Relaxed structures: C6H10S6

In C6H10S6 at 6 GPa, every S atom was replaced by Se or Te. Each began in the structure of C6H10S6, and the atoms and the lattice relaxed at 6 GPa within its symmetry.

C6H10Te6 (C2), at 6 GPa, relaxed in r2SCAN+D3(BJ):
{"group": "C2", "cell": {"a": 16.268, "b": 5.034, "c": 7.354, "beta": 110.05}, "sites": [["C", "4c", 0.0421, 0.6557, 0.9788], ["C", "4c", 0.0985, 0.7732, 0.6348], ["C", "4c", 0.1249, 0.6076, 0.1389], ["H", "4c", 0.0343, 0.5181, 0.8587], ["H", "4c", 0.0667, 0.5813, 0.6256], ["H", "4c", 0.0792, 0.8618, 0.4917], ["H", "4c", 0.1693, 0.7549, 0.6975], ["H", "4c", 0.2425, 0.4649, 0.4706], ["Te", "4c", 0.0555, 0.0148, 0.8207], ["Te", "4c", 0.1438, 0.3239, 0.3573], ["Te", "4c", 0.238, 0.7616, 0.1289]]}

C6H10Te6 (C2), at 6 GPa, relaxed in rVV10:
{"group": "C2", "cell": {"a": 16.498, "b": 5.046, "c": 7.423, "beta": 110.55}, "sites": [["C", "4c", 0.0418, 0.6542, 0.9802], ["C", "4c", 0.0976, 0.7725, 0.6341], ["C", "4c", 0.1238, 0.6035, 0.1388], ["H", "4c", 0.0337, 0.526, 0.855], ["H", "4c", 0.0649, 0.5817, 0.6253], ["H", "4c", 0.0786, 0.8617, 0.4912], ["H", "4c", 0.1679, 0.7513, 0.6978], ["H", "4c", 0.2438, 0.4594, 0.4667], ["Te", "4c", 0.0571, 0.0253, 0.8212], ["Te", "4c", 0.1432, 0.3198, 0.3607], ["Te", "4c", 0.2376, 0.7623, 0.1319]]}
